Relaxed structures: Ag6ZnSn2

Films of Ag6ZnSn2 with (110) faces were cut to different thicknesses. Each has the bulk's composition, and bare surfaces. Indices refer to the conventional cell of the ordered crystal (Immm). The in-plane lattice was held at the bulk's, and all atoms relaxed.

The (110) surface of Ag6ZnSn2 (Immm), 5.7 Å film, relaxed in r2SCAN:
18
Lattice="8.2361 -0.0012 0 -3.737 7.3395 0 0 0 17.0813" pbc="T T F"
Sn 4.05 2.094 6.933
Sn 0.029 4.56 6.933
Ag 1.288 2.102 6.994
Ag 5.519 4.665 7.097
Ag 1.654 7.034 7.097
Zn 4.294 7.004 7.24
Ag 6.815 2.097 7.519
Ag 2.798 4.563 7.52
Ag -1.222 7.025 7.519
Ag 0.552 0.9 9.561
Ag 4.77 3.364 9.562
Ag 0.835 5.777 9.562
Zn 3.554 5.798 9.841
Ag 6.067 0.797 9.984
Ag -2.041 5.768 9.984
Sn 3.32 0.903 10.148
Sn -0.701 3.368 10.148
Ag 2.061 3.361 10.087

The (110) surface of Ag6ZnSn2 (Immm), 5.7 Å film, relaxed in PBEsol:
18
Lattice="8.1487 -0.0025 0 -3.6985 7.261 0 0 0 17.0813" pbc="T T F"
Sn 4.016 2.095 6.925
Sn 0.046 4.529 6.925
Ag 1.289 2.102 7.086
Ag 5.481 4.619 7.125
Ag 1.63 6.98 7.125
Zn 4.254 6.938 7.248
Ag 6.747 2.092 7.541
Ag 2.782 4.538 7.515
Ag -1.196 6.962 7.541
Ag 4.715 3.309 9.541
Ag 0.81 5.702 9.541
Ag 0.531 0.865 9.567
Zn 3.509 5.724 9.833
Ag 5.98 0.782 9.957
Ag 2.024 3.302 9.996
Ag -2.016 5.684 9.957
Sn 3.267 0.874 10.157
Sn -0.703 3.308 10.157

The (110) surface of Ag6ZnSn2 (Immm), 8.5 Å film, relaxed in r2SCAN:
27
Lattice="8.2361 -0.0012 0 -3.737 7.3395 0 0 0 19.9247" pbc="T T F"
Ag 1.374 2.241 6.705
Sn 4.128 2.149 6.958
Sn 0.043 4.654 6.958
Ag 6.907 2.083 7.347
Zn 4.272 6.968 7.319
Ag -1.277 7.101 7.347
Ag 5.536 4.653 7.35
Ag 1.635 7.044 7.35
Ag 2.794 4.558 7.807
Ag 0.703 1.147 9.302
Ag 4.759 3.526 9.864
Ag 0.983 5.841 9.864
Sn 3.436 1.007 9.962
Sn -0.661 3.519 9.962
Zn 3.637 5.932 9.962
Ag 6.251 0.998 10.061
Ag -1.946 6.024 10.061
Ag 2.071 3.378 10.623
Ag 4.479 7.306 12.118
Ag 4.103 2.441 12.578
Ag 0.314 4.764 12.578
Ag 5.638 4.82 12.574
Zn 3.002 4.896 12.606
Ag 1.738 7.211 12.574
Sn 6.883 2.375 12.966
Sn -1.005 7.211 12.966
Ag 1.401 2.284 13.22

The (110) surface of Ag6ZnSn2 (Immm), 8.5 Å film, relaxed in PBEsol:
27
Lattice="8.1487 -0.0025 0 -3.6985 7.261 0 0 0 19.9247" pbc="T T F"
Sn 4.133 2.283 6.968
Sn 0.16 4.719 6.968
Ag 1.392 2.27 7.1
Ag 5.58 4.729 7.315
Zn 4.305 7.022 7.316
Ag 1.684 7.118 7.315
Ag 6.849 2.175 7.5
Ag -1.168 7.09 7.5
Ag 2.858 4.662 7.727
Ag 0.627 1.022 9.562
Ag 4.773 3.484 9.727
Ag 0.94 5.834 9.727
Sn 3.369 1.014 9.962
Sn -0.624 3.462 9.962
Zn 3.597 5.867 9.962
Ag 6.12 0.99 10.198
Ag -1.894 5.903 10.198
Ag 2.118 3.454 10.362
Ag 4.336 7.073 12.198
Ag 4.044 2.298 12.425
Ag 0.214 4.647 12.425
Ag 5.511 4.616 12.61
Zn 2.889 4.712 12.608
Ag 1.614 7.005 12.61
Ag 1.353 2.206 12.825
Sn 6.76 2.19 12.957
Sn -1.115 7.018 12.957

The (110) surface of Ag6ZnSn2 (Immm), 11.4 Å film, relaxed in r2SCAN:
36
Lattice="8.2361 -0.0012 0 -3.737 7.3395 0 0 0 22.7681" pbc="T T F"
Sn 4.137 2.303 6.784
Sn 0.175 4.732 6.784
Ag 1.373 2.239 7.002
Ag 5.615 4.745 6.997
Ag 1.682 7.157 6.997
Zn 4.346 7.089 7.253
Ag 6.87 2.133 7.485
Ag -1.215 7.09 7.485
Ag 2.901 4.732 7.704
Ag 0.643 1.049 9.569
Ag 4.924 3.64 9.562
Ag 1.011 6.04 9.562
Sn 3.464 1.206 9.736
Sn -0.497 3.634 9.736
Zn 3.688 6.016 9.989
Ag 6.193 1.063 10.457
Ag 2.23 3.638 10.51
Ag -1.862 6.001 10.457
Ag 4.243 2.524 12.312
Ag 0.324 4.926 12.312
Ag 4.468 7.288 12.259
Zn 3.01 4.91 12.779
Sn 6.971 2.381 13.032
Sn -1.041 7.293 13.032
Ag 1.557 2.539 13.199
Ag 5.688 4.886 13.206
Ag 1.775 7.285 13.206
Ag 3.797 6.194 15.064
Ag 3.566 1.453 15.283
Ag -0.322 3.837 15.283
Zn 2.353 3.837 15.515
Ag 0.827 1.349 15.767
Ag 5.017 3.769 15.771
Ag 1.083 6.181 15.771
Sn 6.298 1.284 15.984
Sn -1.713 6.195 15.984

The (110) surface of Ag6ZnSn2 (Immm), 11.4 Å film, relaxed in PBEsol:
36
Lattice="8.1487 -0.0025 0 -3.6985 7.261 0 0 0 22.7681" pbc="T T F"
Sn 4.129 2.317 6.855
Sn 0.192 4.731 6.855
Ag 1.397 2.278 7.168
Ag 5.587 4.731 7.173
Ag 1.681 7.125 7.173
Zn 4.319 7.045 7.328
Ag 6.824 2.16 7.571
Ag -1.17 7.061 7.571
Ag 2.877 4.693 7.781
Ag 0.64 1.044 9.618
Ag 4.862 3.574 9.646
Ag 0.98 5.954 9.646
Sn 3.413 1.17 9.846
Sn -0.505 3.573 9.846
Zn 3.645 5.946 10.019
Ag 6.127 1.045 10.41
Ag -1.847 5.934 10.41
Ag 2.202 3.591 10.516
Ag 4.424 7.216 12.252
Ag 4.197 2.501 12.358
Ag 0.325 4.875 12.358
Zn 2.98 4.861 12.749
Sn 6.911 2.375 12.922
Sn -1.018 7.237 12.922
Ag 5.646 4.853 13.122
Ag 1.764 7.233 13.122
Ag 1.535 2.504 13.15
Ag 3.748 6.114 14.987
Ag 3.501 1.386 15.197
Ag -0.353 3.748 15.197
Zn 2.306 3.762 15.44
Ag 0.779 1.271 15.6
Ag 4.944 3.682 15.595
Ag 1.038 6.076 15.595
Sn 6.195 1.229 15.913
Sn -1.715 6.078 15.913
